Relaxed structures: NiY2SiO6

In NiY2SiO6, a fraction x of the Y atoms was replaced by Sc. Every composition used one cell of 10 atoms with 2 of these sites, and the atoms and the lattice relaxed.

NiY2SiO6 (R-3), spin-polarized, relaxed in HSE06:
{"group": "R-3", "cell": {"a": 5.328, "c": 12.503}, "sites": [["Ni", "3a", 0, 0, 0], ["O", "18f", 0.0313, 0.4316, 0.248], ["Si", "3b", 0, 0, 0.5], ["Y", "6c", 0, 0, 0.2559]]}

NiY2SiO6 (R-3), spin-polarized, relaxed in PBEsol:
{"group": "R-3", "cell": {"a": 5.328, "c": 12.381}, "sites": [["Ni", "3a", 0, 0, 0], ["O", "18f", 0.0301, 0.4305, 0.2486], ["Si", "3b", 0, 0, 0.5], ["Y", "6c", 0, 0, 0.2542]]}

NiY2SiO6 (R-3), spin-polarized, relaxed in r2SCAN:
{"group": "R-3", "cell": {"a": 5.334, "c": 12.498}, "sites": [["Ni", "3a", 0, 0, 0], ["O", "18f", 0.0303, 0.4324, 0.2479], ["Si", "3b", 0, 0, 0.5], ["Y", "6c", 0, 0, 0.2543]]}

NiYScSiO6 (R3), spin-polarized, relaxed in PBEsol:
{"group": "R3", "cell": {"a": 5.25, "c": 12.481}, "sites": [["Ni", "3a", 0, 0, 0.0014], ["O", "9b", 0.0277, 0.4052, 0.2438], ["O", "9b", 0.0976, 0.7247, 0.0782], ["Sc", "3a", 0, 0, 0.2772], ["Si", "3a", 0, 0, 0.5008], ["Y", "3a", 0, 0, 0.7548]]}

NiYScSiO6 (R3), spin-polarized, relaxed in r2SCAN:
{"group": "R3", "cell": {"a": 5.26, "c": 12.567}, "sites": [["Ni", "3a", 0, 0, 0.0008], ["O", "9b", 0.0293, 0.4067, 0.2435], ["O", "9b", 0.0987, 0.7258, 0.0789], ["Sc", "3a", 0, 0, 0.2777], ["Si", "3a", 0, 0, 0.5005], ["Y", "3a", 0, 0, 0.7537]]}

NiSc2SiO6 (R-3), spin-polarized, relaxed in PBEsol:
{"group": "R-3", "cell": {"a": 5.171, "c": 12.616}, "sites": [["Ni", "3a", 0, 0, 0], ["O", "18f", 0.0331, 0.2929, 0.5843], ["Sc", "6c", 0, 0, 0.2785], ["Si", "3b", 0, 0, 0.5]]}

NiSc2SiO6 (R-3), spin-polarized, relaxed in r2SCAN:
{"group": "R-3", "cell": {"a": 5.186, "c": 12.633}, "sites": [["Ni", "3a", 0, 0, 0], ["O", "18f", 0.0332, 0.2923, 0.5838], ["Sc", "6c", 0, 0, 0.2777], ["Si", "3b", 0, 0, 0.5]]}
